Orthorhombic Na2KSe3 from first principles

Na2KSe3 was built from Na2LiS3 (Amm2; itself made from NaS by substitution) by replacing Li by K, then replacing S by Se.

The geometry is from PBE (VASP, 450 eV cutoff) under symmetry constraints. Single-point runs followed with the hybrid HSE06@PBE (GPAW) and LDA (Quantum ESPRESSO). Values from the machine-learned potential SevenNet-l3i5 follow a separate relaxation.

Computing times, on virtual CPUs of a shared server
Method | k-points | One run
PBE (VASP) | 6×5×5 | not given
LDA (Quantum ESPRESSO) | 6×5×5 | 6.1 min on 8 CPUs
HSE06@PBE (GPAW) | 3×3×3 | not given
SevenNet-l3i5 | n/a | under 1 s on 1 CPU
One run is the wall time to compute the 12-atom cell from scratch, at fixed geometry with those k-points, plus any analysis of its bands, orbitals and charges, which differs between methods.

Property | Method and value
Band gap (eV) | PBE gives 0.26, HSE06@PBE gives 1.11, LDA gives 0.15
Formation energy (eV/atom) | PBE gives −0.842, SevenNet-l3i5 gives −0.877
Volume per atom (Å³) | PBE gives 29.82, SevenNet-l3i5 gives 29.77
Bulk modulus (GPa) | SevenNet-l3i5 gives 21

At 0 K, SevenNet-l3i5 finds no imaginary vibration in a supercell of 24 atoms.

The crystal is orthorhombic (Amm2). Its primitive cell in extended XYZ format, in Å:
12
Lattice="5.8721 0 0 0 7.2341 4.2126 0 -7.2341 4.2126" pbc="T T T"
K 2.936 2.535 1.49
K 2.936 -2.535 1.49
Na 0 0 2.68
Na 0 4.915 2.87
Na 0 -4.915 2.87
Na 2.936 0 5.488
Se 4.169 0 8.295
Se 1.703 0 8.295
Se 4.652 -2.307 4.269
Se 1.22 -2.307 4.269
Se 1.22 2.307 4.269
Se 4.652 2.307 4.269

K has 6 Se at 3.25 to 3.27 Å; Na has 6 Se at 3.06 to 3.29 Å.